Relaxed structures: CsScCl3

One point defect at a time was put into CsScCl3: Cl vacancy; Sc vacancy. The perfect cell has 30 atoms. Its lattice was held, and the atoms relaxed.

CsScCl3 (P63/mmc), relaxed in PBE (Quantum ESPRESSO):
{"group": "P6_3/mmc", "cell": {"a": 7.645, "c": 5.995}, "sites": [["Cl", "6h", 0.16, 0.3201, 0.75], ["Cs", "2c", "1/3", "2/3", 0.25], ["Sc", "2a", 0, 0, 0]]}

A neutral Cl vacancy in CsScCl3 (P63/mmc), 30-atom cell, relaxed in PBE (Quantum ESPRESSO):
{"group": "C2", "cell": {"a": 14.22, "b": 13.242, "c": 9.716, "beta": 95.58}, "sites": [["Cl", "2b", 0, 0.2585, 0.5], ["Cl", "4c", 0.0787, 0.4973, 0.6589], ["Cl", "4c", 0.0788, 0.8324, 0.157], ["Cl", "4c", 0.086, 0.9981, 0.6769], ["Cl", "4c", 0.087, 0.3383, 0.1743], ["Cl", "4c", 0.1677, 0.5762, 0.3337], ["Cl", "4c", 0.1685, 0.7552, 0.8306], ["Cl", "4c", 0.244, 0.9978, 0.9914], ["Cl", "4c", 0.2464, 0.338, 0.4936], ["Cs", "2a", 0, 0.5856, 0], ["Cs", "2b", 0, 0.7499, 0.5], ["Cs", "4c", 0.1621, 0.0808, 0.3218], ["Cs", "4c", 0.1624, 0.2467, 0.8391], ["Sc", "4c", 0.0813, 0.9194, 0.9182], ["Sc", "4c", 0.0844, 0.4173, 0.4166], ["Sc", "4c", 0.2487, 0.917, 0.7498]]}

A neutral Sc vacancy in CsScCl3 (P63/mmc), 30-atom cell, relaxed in PBE (Quantum ESPRESSO):
{"group": "R-3", "cell": {"a": 13.242, "c": 17.986}, "sites": [["Cl", "18f", 0.0004, 0.8363, 0.0942], ["Cl", "18f", 0.001, 0.1567, 0.252], ["Cl", "18f", 0.0022, 0.8438, 0.4173], ["Cs", "18f", 0.0041, 0.6858, 0.9197], ["Sc", "3b", 0, 0, 0.5], ["Sc", "6c", 0, 0, 0.1607], ["Sc", "6c", 0, 0, 0.3339]]}
